Computed properties of AgO4I (I-42m)

AgO4I was derived from AgO4Cl (I-42m) by replacing Cl by I.

How was it computed?
We optimised the atoms and lattice with plane-wave PBE+D3(BJ) in VASP, keeping the symmetry. We then ran the hybrid HSE06@PBE (GPAW) on the result. For comparison we relaxed it with the machine-learned potential SevenNet-0+D3(BJ).

Computing times, on virtual CPUs of a shared server
Method | k-points | One run
PBE+D3(BJ) (VASP) | 7×7×7 | not given
SCAN (GPAW) | 7×7×7 | 4.5 min on 2 CPUs
HSE06@PBE (GPAW) | 4×4×4 | 2.7 min on 2 CPUs
SevenNet-0+D3(BJ) | n/a | under 1 s on 1 CPU
One run is the wall time to compute the 6-atom cell from scratch, at fixed geometry with those k-points, plus any analysis of its bands, orbitals and charges, which differs between methods.

The HSE06@PBE k-mesh misses a band edge, which was reached by a step of 0.08 eV along the PBE+D3(BJ) bands. Spin-orbit coupling is left out of the properties listed below, though the crystal holds I. The formation energy's elemental references include the I2 molecule.

Where are the atoms?
The crystal is tetragonal (I-42m). Its primitive cell in extended XYZ format, in Å:
6
Lattice="-2.6053 2.6053 3.5561 2.6053 -2.6053 3.5561 2.6053 2.6053 -3.5561" pbc="T T T"
O 1.556 1.556 2.523
O -1.556 1.556 4.589
O 1.049 1.049 -1.033
O 1.556 -1.556 4.589
I 0 0 0
Ag 0 0 3.556

What is known of its stability?
At 0 K, PBE+D3(BJ) finds no imaginary vibration at the zone centre, though SevenNet-0+D3(BJ) finds a vibration that is very soft or unstable.

What does the calculation predict?
Method | Band gap (eV) | Formation energy (eV/atom) | Volume per atom (Å³) | Bulk modulus (GPa)
PBE+D3(BJ) | 0.09 | −0.165 | 16.09 | 36
HSE06@PBE | 1.97 | n/a | n/a | n/a
SevenNet-0+D3(BJ) | n/a | −0.221 | 16.13 | 34

In GPAW, PBE+D3(BJ) gives a band gap of 0.28 eV and a formation energy of 0.044 eV/atom. LDA in the program GPAW disagrees on the volume per atom, giving 14.42 Å³.